Computed properties of Pd4AgAu2 (C2)

Pd4AgAu2 was derived from Pd4Au3 (Immm) by replacing 33.3% of the Au by Ag in an ordered pattern, then rearranging the Au and Ag atoms into a pattern of space group C2.

How was it computed?
The geometry is from r2SCAN (VASP, 450 eV cutoff) under symmetry constraints. Values from PBEsol (VASP) and the machine-learned potential PET-OMat-S follow a separate relaxation.

Computing times, on virtual CPUs of a shared Intel Xeon server
Method | k-points | One run
r2SCAN (VASP) | 6×6×6 | not given
r2SCAN (GPAW) | 6×6×6 | 23 min on 8 CPUs
PBEsol (VASP) | 6×6×6 | not given
SCAN+rVV10 (VASP) | 6×6×6 | not given
PET-OMat-S | n/a | under 1 s on 1 CPU
One run is the wall time to compute the 14-atom cell from scratch, at fixed geometry with those k-points, plus any analysis of its bands, orbitals and charges, which differs between methods.

The density of states is a broadened average over interpolated bands, and can be 20% or more from the value at the Fermi level itself. The k-mesh alone can make changes of about 3% in the density of states, so its trend here is hardly resolved.

What does the calculation predict?
Formation energy (eV/atom): r2SCAN gives −0.084, PBEsol gives −0.062, PET-OMat-S gives −0.083
Volume per atom (Å³): r2SCAN gives 16.00, PBEsol gives 15.48, PET-OMat-S gives 16.34
Bulk modulus (GPa): PET-OMat-S gives 143
Density of states within 0.4 eV of E_F (states/eV per atom): r2SCAN gives 0.98, PBEsol gives 1.06

It has no band gap in r2SCAN, and the states at the Fermi level are mainly Pd d.

What is known of its stability?
At 0 K, PET-OMat-S finds no imaginary vibration in a supercell of 56 atoms.

Where are the atoms?
The crystal is monoclinic (C2). Its primitive cell in POSCAR format:
Pd4AgAu2
1.0
2.8145 4.0064 0
-2.8124 4.0064 0
-1.4072 -2.0032 9.936
Pd Au Ag
8 4 2
Direct
0.7856 0.5 0.5713
0.2854 0 0.5709
0.7151 0 0.4302
0.2157 0.5 0.4313
0.9283 0.5 0.8567
0.4283 0 0.8566
0.5716 0 0.1432
0.0719 0.5 0.1437
0.0001 0 0.0002
0.6445 0.5 0.289
0.1442 0 0.2885
0.356 0.5 0.712
0.4998 0.5 0.9996
0.8567 0 0.7134